Trigonal GeSi9C2 from first principles

The starting structure is that of Si (Fd-3m), with 1/12 of the Si replaced by Ge and 1/6 of the Si replaced by C in one ordered arrangement.

We optimised the atoms and lattice with plane-wave PBE in VASP, keeping the symmetry. For comparison we relaxed it with the machine-learned potential PET-OMAD-S.

Computing times, on virtual CPUs of a shared server
Method | k-points | One run
PBE (VASP) | 10×10×2 | not given
r2SCAN (GPAW) | 10×10×2 | 3 min on 4 CPUs
PET-OMAD-S | n/a | under 1 s on 1 CPU
One run is the wall time to compute the 12-atom cell from scratch, at fixed geometry with those k-points, plus any analysis of its bands, orbitals and charges, which differs between methods.

The density of states is a broadened average over interpolated bands, and can be 20% or more from the value at the Fermi level itself. The formation energy's elemental references include diamond-cubic C.

The crystal is trigonal (P3m1). Its primitive cell in fractional coordinates:
a, b, c = 3.644, 3.644, 18.296 Å; α, β, γ = 90°, 90°, 120°
C 0.6667 0.3333 0.476
C 0.6667 0.3333 0.5622
Si 0 0 0.1357
Si 0.6667 0.3333 0.0866
Si 0.3333 0.6667 0.3132
Si 0 0 0.2642
Si 0.3333 0.6667 0.4421
Si 0 0 0.5954
Si 0.3333 0.6667 0.7807
Si 0.6667 0.3333 0.9581
Si 0.3333 0.6667 0.9088
Ge 0 0 0.7268

Formation energy (eV/atom): PBE gives 0.335, PET-OMAD-S gives 0.314
Bulk modulus (GPa): PET-OMAD-S gives 99
Density of states within 0.4 eV of E_F (states/eV per atom): PBE gives 0.09

At 0 K, PET-OMAD-S finds no imaginary vibration in a supercell of 48 atoms. In PBE it is unstable against its elements.